Relaxed structures: MoPt2Ge3

One point defect at a time was put into MoPt2Ge3: Ge vacancy (next to 2 Ge, 1 Mo and 5 Pt); Ge vacancy (next to 2 Ge, 2 Mo and 4 Pt); Pt vacancy (10-fold site). The perfect cell has 24 atoms. Its lattice was held, and the atoms relaxed.

MoPt2Ge3 (Pmc21), relaxed in PBEsol:
{"group": "Pmc2_1", "cell": {"a": 3.616, "b": 9.318, "c": 5.588}, "sites": [["Ge", "2a", 0, 0.3796, 0.833], ["Ge", "2b", 0.5, 0.0631, 0.6775], ["Ge", "2b", 0.5, 0.2754, 0.1859], ["Mo", "2a", 0, 0.1043, 0.9996], ["Pt", "2a", 0, 0.2098, 0.4947], ["Pt", "2b", 0.5, 0.4628, 0.5052]]}

A neutral Ge vacancy (next to 2 Ge, 1 Mo and 5 Pt) in MoPt2Ge3 (Pmc21), 24-atom cell, relaxed in r2SCAN:
23
Lattice="-3.6174 0 -5.625 3.6174 0 -5.625 0 -9.3942 0" pbc="T T T"
Pt 0 -1.974 -11.242
Mo 0 -0.997 -8.46
Pt 0 -7.365 -8.385
Ge 0 -3.627 -7.454
Ge -1.802 -0.583 -6.65
Ge 1.802 -0.583 -6.65
Ge -1.847 -6.755 -6.605
Ge 1.847 -6.755 -6.605
Pt -1.853 -4.414 -5.667
Pt 1.853 -4.414 -5.667
Mo 0 -8.403 -5.642
Pt 0 -1.95 -5.611
Ge 0 -5.807 -4.674
Ge -1.82 -2.646 -3.88
Ge 1.82 -2.646 -3.88
Ge -1.83 -8.74 -3.8
Ge 1.83 -8.74 -3.8
Pt 0 -7.411 -2.779
Pt -1.795 -5.021 -2.848
Pt 1.795 -5.021 -2.848
Mo 0 -0.989 -2.846
Ge 0 -3.591 -1.846
Mo 0 -8.47 -0.004

A neutral Ge vacancy (next to 2 Ge, 1 Mo and 5 Pt) in MoPt2Ge3 (Pmc21), 24-atom cell, relaxed in PBEsol:
23
Lattice="-3.6165 0 -5.588 3.6165 0 -5.588 0 -9.3183 0" pbc="T T T"
Pt 0 -1.958 -11.162
Mo 0 -0.981 -8.4
Pt 0 -7.3 -8.323
Ge 0 -3.606 -7.404
Ge -1.801 -0.578 -6.608
Ge 1.801 -0.578 -6.608
Ge -1.85 -6.705 -6.55
Ge 1.85 -6.705 -6.55
Mo 0 -8.339 -5.601
Pt -1.861 -4.357 -5.644
Pt 1.861 -4.357 -5.644
Pt 0 -1.933 -5.562
Ge 0 -5.75 -4.65
Ge -1.83 -8.669 -3.777
Ge 1.83 -8.669 -3.777
Ge -1.821 -2.617 -3.844
Ge 1.821 -2.617 -3.844
Pt -1.804 -5.005 -2.849
Pt 1.804 -5.005 -2.849
Mo 0 -0.974 -2.823
Pt 0 -7.355 -2.75
Ge 0 -3.573 -1.85
Mo 0 -8.407 -0.001

A neutral Ge vacancy (next to 2 Ge, 2 Mo and 4 Pt) in MoPt2Ge3 (Pmc21), 24-atom cell, relaxed in r2SCAN:
23
Lattice="-3.6174 0 -5.625 3.6174 0 -5.625 0 -9.3942 0" pbc="T T T"
Ge -0.04 -5.901 -10.375
Mo 0.001 -0.979 -8.46
Pt -0.001 -7.405 -8.384
Pt -1.809 -4.991 -8.421
Pt 1.809 -5.017 -8.424
Ge 0.035 -3.592 -7.459
Ge -1.809 -6.787 -6.677
Ge -1.809 -0.609 -6.641
Ge 1.809 -0.464 -6.638
Mo -3.548 -8.42 -5.634
Mo -0.07 -8.42 -5.634
Pt -1.809 -4.387 -5.621
Pt 1.809 -4.412 -5.6
Pt 0.015 -1.958 -5.605
Pt 3.602 -1.958 -5.605
Ge 0.04 -5.901 -4.75
Ge 1.809 -8.755 -3.876
Ge -1.809 -2.62 -3.866
Ge 1.809 -2.611 -3.862
Ge -1.809 -8.758 -3.779
Pt 0.001 -7.405 -2.759
Mo -0.001 -0.979 -2.835
Ge -0.035 -3.592 -1.834

A neutral Ge vacancy (next to 2 Ge, 2 Mo and 4 Pt) in MoPt2Ge3 (Pmc21), 24-atom cell, relaxed in PBEsol:
23
Lattice="-3.6165 0 -5.588 3.6165 0 -5.588 0 -9.3183 0" pbc="T T T"
Pt -0.016 -1.937 -11.148
Ge -0.042 -5.844 -10.304
Mo 0.001 -0.967 -8.4
Pt 0.019 -7.35 -8.305
Ge 0.04 -3.575 -7.418
Ge -1.808 -6.735 -6.624
Ge -1.808 -0.605 -6.6
Ge 1.808 -0.459 -6.597
Mo -3.553 -8.353 -5.593
Mo -0.064 -8.353 -5.593
Pt 1.808 -4.353 -5.585
Pt -1.808 -4.327 -5.609
Pt 0.016 -1.937 -5.56
Ge 0.042 -5.844 -4.716
Ge -1.808 -8.697 -3.767
Ge 1.808 -8.665 -3.836
Ge -1.808 -2.598 -3.831
Ge 1.808 -2.582 -3.827
Pt -1.808 -5.018 -2.805
Pt 1.808 -4.975 -2.8
Mo -0.001 -0.967 -2.812
Pt -0.019 -7.35 -2.717
Ge -0.04 -3.575 -1.83

A neutral Pt vacancy (10-fold site) in MoPt2Ge3 (Pmc21), 24-atom cell, relaxed in r2SCAN:
23
Lattice="-3.6174 0 -5.625 3.6174 0 -5.625 0 -9.3942 0" pbc="T T T"
Pt 0.005 -1.976 -11.226
Ge -0.006 -5.807 -10.276
Pt 0.001 -7.424 -8.412
Mo 0.012 -1.007 -8.43
Ge 0.044 -3.611 -7.457
Ge 1.809 -6.71 -6.751
Ge -1.809 -6.774 -6.679
Ge -1.809 -0.598 -6.619
Ge 1.809 -0.572 -6.617
Pt 1.809 -4.37 -5.774
Mo 0 -8.395 -5.639
Pt -1.809 -4.361 -5.551
Pt -0.005 -1.976 -5.601
Ge 0.006 -5.807 -4.651
Ge 1.809 -2.603 -3.878
Ge -1.809 -8.79 -3.81
Ge 1.809 -8.82 -3.821
Ge -1.809 -2.643 -3.848
Pt -0.001 -7.424 -2.786
Pt 1.809 -5.004 -2.84
Mo -0.012 -1.007 -2.805
Ge -0.044 -3.611 -1.832
Mo 0 -8.395 -0.014

A neutral Pt vacancy (10-fold site) in MoPt2Ge3 (Pmc21), 24-atom cell, relaxed in PBEsol:
23
Lattice="-3.6165 0 -5.588 3.6165 0 -5.588 0 -9.3183 0" pbc="T T T"
Pt 0.005 -1.96 -11.145
Ge -0.005 -5.753 -10.211
Mo 0.013 -0.992 -8.372
Pt -0.005 -7.368 -8.347
Ge 0.048 -3.594 -7.422
Ge 1.808 -6.656 -6.71
Ge -1.808 -6.724 -6.618
Ge -1.808 -0.592 -6.578
Ge 1.808 -0.57 -6.576
Pt 1.808 -4.314 -5.733
Mo 0.001 -8.332 -5.597
Pt -0.005 -1.96 -5.557
Pt -1.808 -4.308 -5.538
Ge 0.005 -5.753 -4.624
Ge 1.808 -8.753 -3.803
Ge -1.808 -8.721 -3.79
Ge -1.808 -2.617 -3.813
Ge 1.808 -2.576 -3.839
Pt 0.005 -7.368 -2.759
Pt 1.808 -4.985 -2.832
Mo -0.013 -0.992 -2.784
Ge -0.048 -3.594 -1.834
Mo -0.001 -8.332 -0.009
